Relaxed structures: YNi4Si

In YNi4Si, a fraction x of the Si atoms was replaced by Ge. Every composition used one cell of 12 atoms with 2 of these sites, and the atoms and the lattice relaxed.

YNi4Si (Cmmm), relaxed in r2SCAN (VASP):
{"group": "Cmmm", "cell": {"a": 5.032, "b": 8.117, "c": 3.913}, "sites": [["Ni", "4f", 0.25, 0.25, 0.5], ["Ni", "4i", 0, 0.3419, 0], ["Si", "2c", 0, 0.5, 0.5], ["Y", "2a", 0, 0, 0]]}

YNi4Si (Cmmm), relaxed in PBEsol (VASP):
{"group": "Cmmm", "cell": {"a": 4.996, "b": 8.082, "c": 3.902}, "sites": [["Ni", "4f", 0.25, 0.25, 0.5], ["Ni", "4i", 0, 0.341, 0], ["Si", "2c", 0, 0.5, 0.5], ["Y", "2a", 0, 0, 0]]}

YNi4Si (Cmmm), relaxed in SG4 (VASP):
{"group": "Cmmm", "cell": {"a": 4.999, "b": 8.095, "c": 3.905}, "sites": [["Ni", "4f", 0.25, 0.25, 0.5], ["Ni", "4i", 0, 0.3411, 0], ["Si", "2c", 0, 0.5, 0.5], ["Y", "2a", 0, 0, 0]]}

Y2Ni8SiGe (Immm), relaxed in PBEsol (VASP):
{"group": "Immm", "cell": {"a": 4.984, "b": 7.865, "c": 8.165}, "sites": [["Ge", "2c", 0, 0, 0.5], ["Ni", "8l", 0, 0.2515, 0.3379], ["Ni", "8m", 0.2497, 0, 0.2446], ["Si", "2b", 0, 0.5, 0.5], ["Y", "4g", 0, 0.2481, 0]]}

Y2Ni8SiGe (Immm), relaxed in SG4 (VASP):
{"group": "Immm", "cell": {"a": 4.988, "b": 7.869, "c": 8.177}, "sites": [["Ge", "2c", 0, 0, 0.5], ["Ni", "8l", 0, 0.2515, 0.3381], ["Ni", "8m", 0.2498, 0, 0.2448], ["Si", "2b", 0, 0.5, 0.5], ["Y", "4g", 0, 0.2482, 0]]}

YNi4Ge (Cmmm), relaxed in PBEsol (VASP):
{"group": "Cmmm", "cell": {"a": 4.972, "b": 8.257, "c": 3.956}, "sites": [["Ge", "2c", 0, 0.5, 0.5], ["Ni", "4f", 0.25, 0.25, 0.5], ["Ni", "4i", 0, 0.3342, 0], ["Y", "2a", 0, 0, 0]]}

YNi4Ge (Cmmm), relaxed in SG4 (VASP):
{"group": "Cmmm", "cell": {"a": 4.977, "b": 8.27, "c": 3.958}, "sites": [["Ge", "2c", 0, 0.5, 0.5], ["Ni", "4f", 0.25, 0.25, 0.5], ["Ni", "4i", 0, 0.3344, 0], ["Y", "2a", 0, 0, 0]]}
